Relaxed structures from a DFT study of interstitial Ru in TiO2 (I41/amd)

They can include metastable forms and reference structures, such as a clean host or a free molecule. Learned potentials proposed many of the starting structures, and made any amorphous part.

A periodic cell (O48RuTi24, charge +2), relaxed in r2SCAN:
73
Lattice="0 0 9.58 -7.5551 7.5551 0 -9.4438 -1.8888 4.79" pbc="T T T"
Ti -3.792 2.855 1.197
Ti -7.48 6.693 1.306
O -5.686 2.928 1.599
O -9.473 6.707 1.716
O -7.555 2.843 3.195
O -3.792 2.79 3.17
O -7.553 6.634 3.236
O -11.395 6.659 3.243
Ti -5.752 -0.934 3.638
Ti -9.434 2.82 3.58
Ti -5.669 2.833 3.594
Ti -9.486 6.642 3.665
O -9.437 0.936 4.008
O -5.738 0.949 4
O -1.892 0.961 4.019
O -13.207 4.723 4.002
O -9.45 4.725 3.973
O -5.622 4.727 3.995
O -9.413 -0.946 5.59
O -5.74 -0.943 5.587
O -13.209 2.828 5.57
O -9.47 2.824 5.567
O -5.62 2.835 5.583
O -9.464 6.614 5.609
Ti -13.233 4.72 5.942
Ti -9.426 4.698 5.918
Ti -5.611 4.719 5.948
Ti -9.453 0.965 6.004
Ti -5.69 0.952 5.988
Ti -1.927 0.966 6.007
O -11.363 4.706 6.349
O -7.522 4.677 6.338
O -11.343 0.926 6.391
O -3.804 0.939 6.389
O -7.565 0.996 6.417
O -15.106 4.651 6.401
O -9.439 4.634 7.866
O -5.674 0.855 7.985
O -9.459 0.969 7.986
O -1.919 1.002 7.975
O -13.253 4.8 7.975
O -5.629 4.76 7.96
Ti -7.453 4.633 8.27
Ti -11.438 4.65 8.275
Ti -11.35 0.933 8.374
Ti -7.566 0.926 8.389
Ti -3.81 0.965 8.371
Ti -15.127 4.728 8.428
O -7.595 -0.933 8.802
O -11.388 2.844 8.787
O -7.49 2.835 8.797
O -3.802 2.832 8.776
O -11.156 6.58 8.778
O -7.748 6.571 8.774
Ru -9.457 5.67 9.581
O -3.871 0.947 10.367
O -11.366 0.961 10.37
O -7.558 0.952 10.39
O -15.154 4.726 10.371
O -11.165 4.771 10.391
O -7.756 4.758 10.383
Ti -7.627 -0.943 10.779
Ti -11.316 2.817 10.782
Ti -7.554 2.815 10.795
Ti -11.463 6.703 10.899
O -5.731 -0.978 11.2
O -9.478 -0.916 11.189
O -9.442 2.784 11.191
O -13.19 2.929 11.169
O -7.615 -1.031 12.782
O -11.326 2.812 12.766
Ti -9.49 -0.918 13.172
Ti -13.178 2.835 13.17

A periodic cell (O48RuTi24, charge +4, atomic moments summing to 1.9 μB), relaxed in r2SCAN:
73
Lattice="0 0 9.58 -7.5551 7.5551 0 -9.4438 -1.8888 4.79" pbc="T T T"
Ti -3.799 2.868 1.205
Ti -7.37 6.724 1.282
O -5.686 2.987 1.602
O -9.479 6.76 1.565
O -7.551 2.834 3.19
O -3.795 2.772 3.164
O -7.587 6.608 3.165
O -11.38 6.658 3.185
Ti -5.792 -0.923 3.65
Ti -9.41 2.825 3.579
Ti -5.661 2.829 3.591
Ti -9.507 6.646 3.658
O -5.728 0.945 3.993
O -1.885 0.945 4.006
O -9.454 0.952 4.012
O -13.153 4.735 4.004
O -9.443 4.73 4.003
O -5.612 4.728 4
O -9.34 -0.932 5.589
O -5.749 -0.944 5.582
O -13.143 2.837 5.573
O -9.475 2.841 5.582
O -5.632 2.838 5.589
O -9.475 6.611 5.582
Ti -13.191 4.729 5.917
Ti -9.409 4.696 5.927
Ti -5.568 4.707 5.933
Ti -9.451 0.982 6.022
Ti -5.698 0.954 5.992
Ti -1.95 0.96 6.01
O -11.34 0.884 6.386
O -3.809 0.95 6.396
O -7.562 1.013 6.423
O -15.064 4.6 6.378
O -11.331 4.732 6.416
O -7.536 4.681 6.396
O -5.672 0.796 7.982
O -9.46 1.011 7.992
O -1.931 0.986 7.988
O -9.439 4.58 8.019
O -5.58 4.807 7.976
O -13.298 4.851 7.993
Ti -11.549 4.615 8.298
Ti -7.336 4.596 8.274
Ti -11.349 0.915 8.355
Ti -7.557 0.915 8.382
Ti -3.818 1.005 8.371
Ti -15.17 4.722 8.454
O -7.661 -0.943 8.803
O -11.464 2.829 8.786
O -7.401 2.819 8.801
O -3.806 2.844 8.768
O -11.119 6.573 8.835
O -7.796 6.572 8.814
Ru -9.457 5.67 9.582
O -11.12 4.768 10.347
O -7.797 4.765 10.326
O -11.349 0.943 10.365
O -7.555 0.94 10.398
O -3.958 0.964 10.363
O -15.207 4.715 10.368
Ti -7.687 -0.952 10.777
Ti -11.294 2.769 10.772
Ti -7.541 2.779 10.794
Ti -11.583 6.742 10.886
O -5.781 -1.024 11.186
O -9.503 -0.916 11.209
O -9.428 2.8 11.179
O -13.174 2.941 11.164
O -11.3 2.81 12.746
O -7.629 -1.046 12.791
Ti -9.509 -0.874 13.182
Ti -13.116 2.846 13.18

A periodic cell (O48RuTi24), relaxed in r2SCAN:
73
Lattice="0 0 9.58 -7.5551 7.5551 0 -9.4438 -1.8888 4.79" pbc="T T T"
Ti -3.76 2.854 1.195
Ti -7.475 6.698 1.193
O -9.437 6.789 1.467
O -5.632 2.782 1.616
O -7.562 2.813 3.161
O -3.771 2.86 3.189
O -11.327 6.613 3.16
O -7.553 6.619 3.155
Ti -9.455 2.874 3.534
Ti -9.433 6.569 3.54
Ti -5.673 -0.945 3.593
Ti -5.658 2.83 3.593
O -5.657 0.945 3.995
O -1.865 0.939 3.965
O -9.474 0.955 3.962
O -13.189 4.731 4.005
O -9.412 4.722 4.04
O -5.7 4.717 4.002
O -9.461 2.839 5.538
O -9.46 6.606 5.541
O -9.36 -0.891 5.558
O -5.659 -0.935 5.575
O -13.241 2.844 5.587
O -5.695 2.829 5.576
Ti -5.667 0.945 5.985
Ti -1.901 0.909 5.963
Ti -9.431 0.985 5.967
Ti -13.189 4.736 6.003
Ti -9.449 4.724 5.983
Ti -5.708 4.709 6.004
O -11.325 0.922 6.385
O -3.786 0.935 6.393
O -7.552 0.974 6.392
O -11.329 4.739 6.426
O -7.563 4.734 6.43
O -15.06 4.804 6.405
O -9.448 4.692 7.927
O -5.666 0.938 7.971
O -1.897 0.908 7.961
O -9.439 0.975 7.966
O -13.215 4.701 8.001
O -5.68 4.746 8.005
Ti -11.325 0.911 8.371
Ti -7.553 0.938 8.374
Ti -3.773 0.952 8.373
Ti -15.081 4.71 8.384
Ti -11.295 4.705 8.425
Ti -7.601 4.736 8.431
O -7.573 -0.951 8.779
O -11.327 2.833 8.814
O -7.538 2.841 8.808
O -3.751 2.843 8.782
O -11.336 6.603 8.808
O -7.583 6.617 8.81
O -11.42 0.894 10.352
O -7.503 0.911 10.353
O -3.834 0.979 10.352
O -15.097 4.712 10.372
O -11.507 4.714 10.503
O -7.38 4.733 10.509
Ti -7.574 -0.964 10.765
Ti -11.42 2.751 10.778
Ti -7.489 2.768 10.774
Ru -9.439 4.721 10.778
Ti -11.404 6.681 10.771
O -9.453 2.66 11.039
O -9.454 -0.919 11.168
O -5.701 -0.89 11.194
O -13.275 2.756 11.198
O -11.341 2.849 12.736
O -7.565 -0.974 12.763
Ti -9.449 -0.908 13.157
Ti -13.259 2.844 13.179

A periodic cell (O48RuTi24, charge +1, atomic moments summing to 1 μB), relaxed in r2SCAN:
73
Lattice="0 0 9.58 -7.5551 7.5551 0 -9.4438 -1.8888 4.79" pbc="T T T"
Ti -3.762 2.856 1.194
Ti -7.487 6.68 1.192
O -9.441 6.766 1.487
O -5.625 2.759 1.623
O -7.563 2.814 3.167
O -3.767 2.869 3.191
O -11.321 6.622 3.159
O -7.569 6.612 3.159
Ti -5.677 -0.935 3.591
Ti -9.446 2.826 3.584
Ti -5.656 2.83 3.593
Ti -9.453 6.636 3.609
O -9.473 0.943 3.979
O -5.656 0.946 3.995
O -1.863 0.955 3.982
O -13.197 4.729 3.995
O -9.408 4.729 3.951
O -5.7 4.72 3.997
O -9.459 2.849 5.543
O -9.378 -0.901 5.567
O -5.658 -0.934 5.57
O -13.255 2.841 5.577
O -5.689 2.833 5.579
O -9.464 6.603 5.554
Ti -5.671 0.949 5.984
Ti -1.903 0.942 5.993
Ti -9.431 0.957 5.987
Ti -13.232 4.737 5.963
Ti -9.44 4.719 5.982
Ti -5.688 4.71 5.987
O -11.327 0.938 6.389
O -3.787 0.936 6.393
O -7.554 0.975 6.391
O -11.335 4.732 6.395
O -7.575 4.729 6.425
O -15.072 4.821 6.404
O -5.669 0.939 7.971
O -1.898 0.908 7.968
O -9.441 0.976 7.97
O -13.233 4.694 7.983
O -9.461 4.707 7.981
O -5.674 4.738 7.986
Ti -11.377 4.718 8.33
Ti -11.329 0.946 8.368
Ti -7.552 0.937 8.378
Ti -3.784 0.952 8.37
Ti -15.125 4.715 8.387
Ti -7.57 4.723 8.394
O -7.58 -0.951 8.777
O -7.549 2.846 8.81
O -3.752 2.84 8.776
O -11.327 2.852 8.813
O -11.351 6.587 8.805
O -7.582 6.603 8.813
O -3.821 0.972 10.348
O -11.422 0.908 10.357
O -7.491 0.907 10.351
O -15.119 4.714 10.368
O -11.418 4.717 10.483
O -7.325 4.724 10.501
Ti -7.579 -0.961 10.765
Ti -11.407 2.759 10.78
Ti -7.479 2.761 10.778
Ru -9.373 4.699 10.84
Ti -11.413 6.692 10.767
O -9.443 2.639 11.061
O -9.455 -0.916 11.177
O -5.695 -0.916 11.19
O -13.263 2.789 11.184
O -11.331 2.847 12.737
O -7.564 -0.971 12.765
Ti -9.446 -0.931 13.165
Ti -13.243 2.835 13.172

A periodic cell (O48RuTi24, charge +3, atomic moments summing to 1 μB), relaxed in r2SCAN:
73
Lattice="0 0 9.58 -7.5551 7.5551 0 -9.4438 -1.8888 4.79" pbc="T T T"
Ti -3.794 2.858 1.2
Ti -7.44 6.704 1.303
O -5.687 2.95 1.6
O -9.474 6.764 1.63
O -7.555 2.84 3.193
O -3.793 2.782 3.167
O -11.383 6.649 3.222
O -7.571 6.617 3.211
Ti -5.766 -0.929 3.643
Ti -9.425 2.814 3.576
Ti -5.666 2.831 3.592
Ti -9.494 6.647 3.673
O -9.443 0.942 4.008
O -5.732 0.947 3.996
O -1.89 0.954 4.014
O -13.19 4.727 4.002
O -9.449 4.729 3.988
O -5.623 4.729 3.997
O -9.379 -0.94 5.587
O -5.739 -0.944 5.584
O -13.187 2.832 5.571
O -9.47 2.831 5.572
O -5.627 2.837 5.585
O -9.467 6.61 5.596
Ti -13.219 4.722 5.931
Ti -9.421 4.693 5.912
Ti -5.595 4.714 5.94
Ti -9.45 0.967 6.013
Ti -5.693 0.953 5.989
Ti -1.936 0.969 6.011
O -11.342 0.91 6.389
O -3.805 0.943 6.392
O -7.563 1.003 6.419
O -15.093 4.643 6.394
O -11.345 4.722 6.373
O -7.533 4.689 6.362
O -5.673 0.832 7.983
O -9.459 0.986 7.989
O -1.922 0.988 7.983
O -9.441 4.576 7.954
O -13.266 4.807 7.979
O -5.615 4.77 7.964
Ti -11.476 4.635 8.281
Ti -7.41 4.624 8.27
Ti -11.35 0.93 8.365
Ti -7.563 0.926 8.387
Ti -3.815 0.983 8.371
Ti -15.14 4.728 8.439
O -7.617 -0.936 8.801
O -11.422 2.836 8.789
O -7.45 2.832 8.801
O -3.801 2.836 8.772
O -11.143 6.572 8.794
O -7.764 6.568 8.787
Ru -9.458 5.67 9.583
O -7.56 0.949 10.393
O -11.36 0.953 10.369
O -3.908 0.953 10.364
O -15.17 4.723 10.37
O -11.151 4.774 10.378
O -7.773 4.766 10.368
Ti -7.65 -0.946 10.777
Ti -11.311 2.798 10.779
Ti -7.547 2.8 10.795
Ti -11.507 6.716 10.896
O -5.747 -0.986 11.197
O -9.487 -0.915 11.196
O -9.439 2.797 11.183
O -13.185 2.936 11.167
O -7.62 -1.041 12.784
O -11.317 2.809 12.759
Ti -9.494 -0.901 13.175
Ti -13.156 2.84 13.173

A periodic cell (O48RuTi24, charge +6, atomic moments summing to 1.9 μB), relaxed in r2SCAN:
73
Lattice="0 0 9.58 -7.5551 7.5551 0 -9.4438 -1.8888 4.79" pbc="T T T"
Ti -3.673 2.87 1.187
Ti -7.314 6.752 1.158
O -9.443 6.395 1.408
O -5.571 2.784 1.576
O -7.578 2.744 3.088
O -7.603 6.642 3.072
O -11.302 6.664 3.087
O -3.761 2.862 3.187
Ti -5.712 -0.933 3.595
Ti -9.397 2.691 3.63
Ti -5.618 2.791 3.592
Ti -9.487 6.718 3.635
O -9.432 4.708 3.91
O -9.452 0.883 3.953
O -5.658 0.929 3.978
O -1.87 0.973 3.956
O -13.106 4.72 3.975
O -5.757 4.698 3.971
O -9.407 2.803 5.512
O -9.483 6.605 5.519
O -5.585 -0.957 5.561
O -9.514 -0.938 5.577
O -13.131 2.844 5.55
O -5.749 2.814 5.558
Ti -9.432 4.702 5.745
Ti -13.145 4.74 5.895
Ti -5.729 4.67 5.889
Ti -9.397 0.923 6.005
Ti -5.66 0.93 5.981
Ti -1.923 0.931 6.003
O -15.017 4.739 6.327
O -7.545 0.871 6.372
O -11.29 0.973 6.393
O -3.777 1.008 6.374
O -11.205 4.712 6.493
O -7.67 4.704 6.498
O -1.906 0.818 7.957
O -5.664 0.92 7.96
O -9.422 1.014 7.956
O -13.31 4.686 7.957
O -5.568 4.732 7.955
Ti -7.539 0.901 8.343
Ti -11.301 0.973 8.339
Ti -3.787 0.958 8.343
Ti -11.585 4.736 8.33
Ti -7.293 4.676 8.336
Ti -15.205 4.717 8.402
O -9.442 4.706 8.587
O -7.585 -0.971 8.776
O -7.444 2.827 8.81
O -3.734 2.831 8.771
O -11.393 2.86 8.813
O -11.435 6.584 8.815
O -7.487 6.555 8.815
O -15.213 4.678 10.34
Ru -9.436 4.705 10.349
O -11.259 0.904 10.364
O -7.624 0.881 10.362
O -3.695 0.976 10.364
O -11.353 4.717 10.47
O -7.523 4.693 10.468
Ti -11.561 2.656 10.734
Ti -7.65 -1.015 10.765
Ti -4.015 -0.767 10.756
Ti -7.31 2.626 10.756
O -9.43 3.016 10.985
O -13.304 2.793 11.115
O -9.478 -0.98 11.184
O -5.753 -0.925 11.155
O -11.277 2.769 12.65
O -7.565 -1.016 12.768
Ti -9.471 -1.006 13.129
Ti -13.116 2.811 13.195

A periodic cell (O48RuTi24, charge +5, atomic moments summing to 0.9 μB), relaxed in r2SCAN:
73
Lattice="0 0 9.58 -7.5551 7.5551 0 -9.4438 -1.8888 4.79" pbc="T T T"
Ti -3.691 2.851 1.189
Ti -7.361 6.716 1.164
O -9.448 6.391 1.444
O -5.587 2.779 1.584
O -7.564 2.749 3.112
O -7.598 6.641 3.097
O -11.316 6.656 3.112
O -3.763 2.845 3.187
Ti -5.706 -0.934 3.599
Ti -9.392 2.709 3.627
Ti -5.623 2.794 3.595
Ti -9.491 6.701 3.631
O -9.431 4.707 3.943
O -9.448 0.893 3.954
O -5.659 0.93 3.987
O -1.876 0.963 3.957
O -13.125 4.716 3.979
O -5.74 4.702 3.977
O -9.408 2.801 5.521
O -9.483 6.607 5.527
O -5.599 -0.959 5.567
O -9.515 -0.948 5.573
O -13.151 2.835 5.557
O -5.736 2.817 5.565
Ti -9.434 4.702 5.777
Ti -13.173 4.732 5.902
Ti -5.702 4.678 5.899
Ti -9.406 0.913 5.998
Ti -5.661 0.93 5.984
Ti -1.916 0.941 5.996
O -15.044 4.746 6.337
O -7.548 0.878 6.372
O -11.298 0.971 6.389
O -3.776 1.002 6.373
O -11.23 4.708 6.48
O -7.648 4.708 6.485
O -1.903 0.84 7.953
O -5.663 0.918 7.958
O -9.425 0.997 7.953
O -13.316 4.685 7.953
O -5.562 4.737 7.952
Ti -7.541 0.914 8.347
Ti -3.784 0.945 8.347
Ti -11.306 0.974 8.342
Ti -11.59 4.733 8.334
Ti -7.288 4.678 8.339
Ti -15.208 4.725 8.403
O -9.443 4.695 8.484
O -7.575 -0.964 8.781
O -11.392 2.848 8.797
O -7.445 2.821 8.794
O -3.745 2.824 8.776
O -11.425 6.589 8.798
O -7.497 6.564 8.798
Ru -9.435 4.706 10.242
O -15.187 4.686 10.347
O -11.255 0.915 10.361
O -7.63 0.898 10.362
O -3.694 0.961 10.362
O -11.405 4.719 10.437
O -7.471 4.694 10.434
Ti -11.512 2.693 10.742
Ti -7.634 -0.997 10.767
Ti -7.347 2.665 10.761
Ti -11.534 6.75 10.762
O -9.424 3.02 11.017
O -13.276 2.783 11.126
O -9.47 -0.982 11.18
O -5.738 -0.909 11.162
O -11.281 2.771 12.676
O -7.563 -1.004 12.768
Ti -9.466 -1.007 13.133
Ti -13.112 2.803 13.197

A periodic cell (O48RuTi24, charge +5, atomic moments summing to 2.8 μB), relaxed in r2SCAN:
73
Lattice="0 0 9.58 -7.5551 7.5551 0 -9.4438 -1.8888 4.79" pbc="T T T"
Ti -3.808 2.883 1.207
Ti -7.357 6.758 1.314
O -9.469 6.793 1.54
O -5.69 3.005 1.599
O -7.551 2.834 3.189
O -3.799 2.764 3.156
O -7.59 6.622 3.17
O -11.372 6.674 3.183
Ti -9.407 2.828 3.57
Ti -5.662 2.83 3.59
Ti -5.804 -0.916 3.651
Ti -9.507 6.654 3.676
O -5.731 0.945 3.991
O -1.881 0.945 4.008
O -9.447 0.96 4.011
O -13.139 4.741 4.004
O -9.438 4.731 3.996
O -5.606 4.729 4.003
O -9.319 -0.925 5.587
O -5.756 -0.944 5.582
O -13.136 2.842 5.569
O -9.479 2.84 5.577
O -5.63 2.838 5.591
O -9.479 6.608 5.586
Ti -13.197 4.735 5.91
Ti -9.41 4.686 5.908
Ti -5.556 4.7 5.934
Ti -9.449 0.991 6.034
Ti -5.697 0.953 5.992
Ti -1.953 0.956 6.016
O -11.34 0.878 6.38
O -7.558 1.02 6.429
O -3.808 0.95 6.397
O -15.064 4.573 6.374
O -11.326 4.717 6.412
O -7.545 4.666 6.4
O -5.667 0.781 7.985
O -9.461 1.017 7.993
O -1.93 1.012 7.991
O -9.448 4.548 8.044
O -5.586 4.826 7.984
O -13.298 4.876 8.001
Ti -11.352 0.904 8.338
Ti -11.561 4.58 8.266
Ti -7.333 4.571 8.255
Ti -7.549 0.901 8.378
Ti -3.818 1.041 8.366
Ti -15.165 4.716 8.466
O -7.668 -0.946 8.808
O -11.485 2.819 8.786
O -7.392 2.816 8.81
O -3.824 2.855 8.758
O -11.045 6.562 8.823
O -7.87 6.569 8.818
Ru -9.458 5.67 9.582
O -11.047 4.771 10.344
O -7.874 4.776 10.34
O -11.357 0.936 10.363
O -7.535 0.929 10.406
O -3.969 0.969 10.354
O -15.221 4.709 10.372
Ti -7.689 -0.966 10.781
Ti -11.291 2.733 10.775
Ti -7.539 2.743 10.799
Ti -4.029 -0.785 10.908
O -5.774 -1.043 11.181
O -9.504 -0.91 11.213
O -9.427 2.772 11.174
O -13.172 2.954 11.163
O -11.299 2.806 12.739
O -7.631 -1.06 12.793
Ti -9.512 -0.837 13.178
Ti -13.112 2.861 13.177

A periodic cell (O48RuTi24, charge +6, atomic moments summing to 1.9 μB), relaxed in r2SCAN:
73
Lattice="0 0 9.58 -7.5551 7.5551 0 -9.4438 -1.8888 4.79" pbc="T T T"
Ru -3.998 2.847 1.234
Ti -7.585 6.593 1.271
O -5.735 2.812 1.58
O -9.469 6.694 1.666
O -3.764 2.824 3.133
O -7.524 2.839 3.211
O -7.588 6.58 3.238
O -11.346 6.572 3.251
Ti -5.638 -0.895 3.636
Ti -9.447 6.626 3.636
Ti -9.316 2.974 3.674
Ti -5.704 2.864 3.75
O -9.478 0.932 3.99
O -9.501 4.741 4.042
O -1.929 0.936 4.101
O -5.62 0.964 4.069
O -13.23 4.746 4.101
O -5.644 4.726 4.055
O -9.364 -0.956 5.612
O -9.416 2.807 5.597
O -5.676 2.848 5.643
O -5.712 -0.92 5.656
O -13.299 2.764 5.688
O -9.501 6.58 5.664
O -11.403 0.927 5.908
Ti -1.882 0.837 6.032
Ti -5.66 0.964 6.03
Ti -5.78 4.78 6.027
Ti -9.312 0.91 6.086
Ti -9.516 4.686 6.067
Ti -13.272 4.836 6.097
O -15.134 4.653 6.449
O -7.615 4.712 6.44
O -3.806 0.885 6.507
O -7.547 0.956 6.46
O -11.393 4.639 6.46
O -9.598 0.931 7.951
O -9.526 4.695 8.023
O -5.773 4.741 8.047
O -5.768 0.936 8.073
O -1.943 1.107 8.133
O -13.266 4.815 8.054
Ti -3.983 0.776 8.396
Ti -15.153 4.726 8.431
Ti -11.406 4.697 8.421
Ti -7.68 4.685 8.429
Ti -7.642 0.912 8.484
Ti -11.374 0.935 8.614
O -7.663 -0.939 8.847
O -7.703 2.812 8.829
O -3.882 2.844 8.787
O -7.674 6.571 8.834
O -11.435 2.832 8.891
O -11.335 6.59 8.877
O -7.637 0.943 10.427
O -3.847 1.004 10.446
O -15.146 4.732 10.43
O -7.598 4.702 10.421
O -11.4 0.939 10.469
O -11.363 4.731 10.47
Ti -7.564 -0.949 10.817
Ti -7.752 2.84 10.755
Ti -11.42 2.892 10.816
Ti -11.338 6.561 10.889
O -5.681 -0.87 11.239
O -9.488 -0.989 11.286
O -13.273 2.91 11.29
O -9.534 2.865 11.288
O -7.53 -0.988 12.826
O -11.388 2.658 12.926
Ti -9.302 -1.108 13.231
Ti -13.443 3.011 13.17
Ti -11.354 0.933 13.632

A periodic cell (O48RuTi24, charge +1, atomic moments summing to 1 μB), relaxed in r2SCAN:
73
Lattice="0 0 9.58 -7.5551 7.5551 0 -9.4438 -1.8888 4.79" pbc="T T T"
Ti -3.795 2.821 1.199
Ti -7.566 6.599 1.208
O -9.455 6.608 1.607
O -5.672 2.91 1.656
O -7.559 2.779 3.177
O -3.789 2.786 3.181
O -11.329 6.607 3.188
O -7.563 6.589 3.191
Ti -5.656 -0.96 3.587
Ti -9.422 2.834 3.594
Ti -5.679 2.82 3.615
Ti -9.447 6.592 3.597
O -9.475 0.939 4.002
O -5.662 0.92 4.025
O -1.899 0.923 4.01
O -13.135 4.749 4.02
O -9.417 4.712 4.005
O -5.677 4.702 4.046
O -5.703 -0.964 5.61
O -9.423 -0.949 5.589
O -13.234 2.813 5.564
O -9.428 2.822 5.587
O -5.686 2.803 5.569
O -9.451 6.593 5.584
Ti -9.474 0.938 5.977
Ti -5.676 0.895 5.963
Ti -1.882 0.927 5.977
Ti -13.238 4.694 6.002
Ti -9.471 4.71 5.99
Ti -5.678 4.682 6.013
O -7.55 0.924 6.431
O -3.801 0.908 6.424
O -11.34 0.95 6.389
O -15.123 4.679 6.4
O -11.348 4.684 6.39
O -7.553 4.698 6.431
O -9.492 0.852 7.973
O -1.865 0.879 7.967
O -13.24 4.691 7.98
O -9.498 4.778 7.967
O -5.677 0.947 8.092
O -5.673 4.925 8.12
Ti -7.668 0.846 8.38
Ti -3.682 0.843 8.381
Ti -11.375 0.917 8.388
Ti -15.132 4.68 8.392
Ti -11.367 4.678 8.389
Ti -7.648 4.793 8.388
Ru -5.683 2.926 8.577
O -7.744 2.82 8.697
O -3.613 2.828 8.699
O -7.581 -0.991 8.795
O -11.317 2.807 8.789
O -11.346 6.575 8.797
O -7.631 6.638 8.81
O -11.381 0.923 10.376
O -7.523 0.93 10.354
O -3.795 0.938 10.356
O -15.112 4.7 10.392
O -11.364 4.7 10.373
O -7.583 4.704 10.362
Ti -7.561 -0.982 10.787
Ti -11.315 2.811 10.778
Ti -7.549 2.807 10.771
Ti -11.339 6.589 10.792
O -9.443 -0.92 11.178
O -5.668 -0.946 11.201
O -13.239 2.798 11.218
O -9.449 2.798 11.171
O -7.556 -0.988 12.774
O -11.294 2.893 12.754
Ti -9.42 -0.936 13.187
Ti -13.142 2.897 13.162

A periodic cell (O48RuTi24, charge +1, atomic moments summing to 1 μB), relaxed in r2SCAN:
73
Lattice="0 0 9.58 -7.5551 7.5551 0 -9.4438 -1.8888 4.79" pbc="T T T"
Ti -3.795 2.849 1.18
Ti -7.557 6.616 1.164
O -5.68 2.806 1.584
O -9.452 6.629 1.571
O -7.568 2.796 3.162
O -3.799 2.848 3.169
O -11.342 6.61 3.153
O -7.604 6.556 3.155
Ti -5.676 -0.943 3.55
Ti -9.451 2.839 3.57
Ti -5.693 2.83 3.573
Ti -9.454 6.605 3.589
O -5.67 0.927 4.017
O -1.881 0.945 3.981
O -9.443 0.953 3.98
O -9.443 4.722 3.979
O -5.756 4.691 3.984
O -13.216 4.756 4.021
O -9.432 -0.939 5.562
O -13.255 2.829 5.571
O -9.457 2.837 5.558
O -5.646 2.852 5.571
O -9.482 6.612 5.56
O -5.688 -0.936 5.68
Ti -9.469 0.959 5.96
Ti -5.68 0.964 5.967
Ti -1.899 0.955 5.957
Ti -13.22 4.725 5.979
Ti -9.431 4.722 5.959
Ti -5.663 4.724 5.971
O -11.356 0.922 6.37
O -7.566 0.986 6.381
O -3.784 0.962 6.387
O -15.122 4.707 6.385
O -11.333 4.699 6.384
O -7.545 4.762 6.37
O -9.491 0.996 7.938
O -1.858 1.009 7.948
O -9.411 4.678 7.94
O -5.66 4.714 7.96
O -5.677 1.121 8.058
O -13.227 4.535 8.054
Ru -5.683 -0.947 8.15
Ti -11.368 0.936 8.364
Ti -7.649 1.018 8.35
Ti -3.714 1.014 8.353
Ti -15.191 4.662 8.351
Ti -11.253 4.652 8.356
Ti -7.535 4.738 8.369
O -7.714 -0.941 8.628
O -11.202 6.618 8.634
O -11.283 2.808 8.788
O -7.61 2.865 8.783
O -3.71 2.876 8.775
O -7.569 6.62 8.769
O -7.573 0.921 10.321
O -3.805 0.926 10.316
O -15.09 4.749 10.313
O -11.341 4.753 10.322
O -11.364 0.949 10.361
O -7.548 4.725 10.359
Ti -7.59 -0.942 10.781
Ti -11.341 2.836 10.764
Ti -7.566 2.84 10.758
Ti -11.305 6.619 10.786
O -9.452 -0.96 11.152
O -5.674 -0.931 11.184
O -9.452 2.845 11.164
O -13.221 2.881 11.168
O -7.562 -0.942 12.73
O -11.335 2.863 12.746
Ti -9.449 -0.928 13.167
Ti -13.216 2.848 13.159

A periodic cell (O48RuTi24, charge +4, atomic moments summing to 1.9 μB), relaxed in r2SCAN:
73
Lattice="0 0 9.58 -7.5551 7.5551 0 -9.4438 -1.8888 4.79" pbc="T T T"
Ru -3.877 2.851 1.237
Ti -7.592 6.598 1.266
O -5.768 2.823 1.661
O -9.474 6.674 1.674
O -3.741 2.827 3.174
O -11.358 6.62 3.243
O -7.599 6.566 3.245
O -7.553 2.832 3.258
Ti -5.655 -0.893 3.645
Ti -9.342 2.938 3.638
Ti -5.682 2.86 3.648
Ti -9.458 6.611 3.64
O -9.509 0.941 4.003
O -9.539 4.732 4.04
O -5.669 4.719 4.048
O -1.903 0.933 4.1
O -5.65 0.968 4.061
O -13.227 4.763 4.058
O -9.376 -0.948 5.618
O -5.711 -0.931 5.636
O -13.3 2.835 5.623
O -9.425 2.818 5.603
O -5.636 2.841 5.636
O -9.495 6.583 5.661
O -11.317 0.941 6.041
Ti -1.901 0.856 6.031
Ti -5.659 0.968 6.013
Ti -5.759 4.734 6.016
Ti -9.306 0.929 6.078
Ti -9.51 4.68 6.053
Ti -13.276 4.773 6.072
O -7.614 4.698 6.432
O -3.801 0.873 6.505
O -7.537 0.98 6.452
O -15.153 4.704 6.452
O -11.389 4.675 6.461
O -9.55 0.94 7.974
O -9.518 4.673 8.021
O -13.269 4.757 8.041
O -5.787 4.785 8.032
O -5.773 0.88 8.061
O -1.952 1.137 8.155
Ti -3.996 0.779 8.417
Ti -15.158 4.718 8.43
Ti -11.403 4.693 8.424
Ti -7.678 4.695 8.431
Ti -7.639 0.917 8.496
Ti -11.367 0.936 8.59
O -3.929 2.837 8.714
O -7.65 -0.951 8.846
O -7.618 2.819 8.843
O -7.682 6.593 8.832
O -11.392 2.831 8.893
O -11.331 6.571 8.854
O -7.676 0.932 10.428
O -3.837 0.947 10.408
O -15.165 4.719 10.42
O -7.632 4.72 10.414
O -11.404 0.934 10.454
O -11.369 4.731 10.465
Ti -7.575 -0.967 10.818
Ti -7.622 2.845 10.786
Ti -11.392 2.893 10.827
Ti -11.356 6.604 10.877
O -5.706 -0.914 11.235
O -9.505 -1 11.289
O -13.267 2.91 11.284
O -9.518 2.87 11.287
O -7.554 -0.955 12.831
O -11.403 2.632 12.937
Ti -9.333 -1.065 13.233
Ti -13.455 3.002 13.185
Ti -11.45 0.939 13.751
